Relaxed structures: TiMoN2

One point defect at a time was put into TiMoN2: Mo vacancy; Mo-on-Ti antisite; B interstitial. The perfect cell has 36 atoms. Its lattice was held, and the atoms relaxed.

A neutral Mo vacancy in TiMoN2 (P-3m1), 36-atom cell, relaxed in PBEsol (Quantum ESPRESSO):
{"group": "R-3m", "cell": {"a": 8.492, "c": 16.574}, "sites": [["Mo", "6c", 0, 0, 0.33], ["Mo", "18f", 0, 0.3375, 0], ["N", "18h", 0.0987, 0.5493, 0.7524], ["N", "18h", 0.1096, 0.2192, 0.7542], ["N", "18h", 0.11, 0.22, 0.4194], ["Ti", "3b", 0, 0, 0.5], ["Ti", "6c", 0, 0, 0.1516], ["Ti", "18g", 0, 0.3314, 0.5]]}

A neutral Mo-on-Ti antisite in TiMoN2 (P-3m1), 36-atom cell, relaxed in PBEsol (Quantum ESPRESSO):
{"group": "R-3m", "cell": {"a": 8.492, "c": 16.574}, "sites": [["Mo", "3a", 0, 0, 0], ["Mo", "3b", 0, 0, 0.5], ["Mo", "6c", 0, 0, 0.1682], ["Mo", "18g", 0, 0.3327, 0.5], ["N", "18h", 0.1098, 0.5549, 0.5845], ["N", "18h", 0.1108, 0.5554, 0.9197], ["N", "18h", 0.1111, 0.2221, 0.5863], ["Ti", "6c", 0, 0, 0.3339], ["Ti", "18f", 0, 0.3308, 0]]}

A neutral B interstitial in TiMoN2 (P-3m1), 36-atom cell, relaxed in PBEsol (Quantum ESPRESSO):
{"group": "R3m", "cell": {"a": 8.492, "c": 16.574}, "sites": [["B", "3a", 0, 0, 0.0318], ["Mo", "9b", 0.2166, 0.4331, 0.7832], ["Mo", "9b", 0.2215, 0.1108, 0.4466], ["Mo", "9b", 0.222, 0.4439, 0.4446], ["N", "3a", 0, 0, 0.201], ["N", "3a", 0, 0, 0.5299], ["N", "3a", 0, 0, 0.8626], ["N", "9b", 0.1071, 0.2141, 0.0244], ["N", "9b", 0.1108, 0.2215, 0.6925], ["N", "9b", 0.111, 0.2221, 0.3591], ["N", "18c", 0.0013, 0.3345, 0.1981], ["Ti", "9b", 0.2199, 0.4398, 0.6084], ["Ti", "9b", 0.2219, 0.1109, 0.2801], ["Ti", "9b", 0.2222, 0.4443, 0.2792]]}
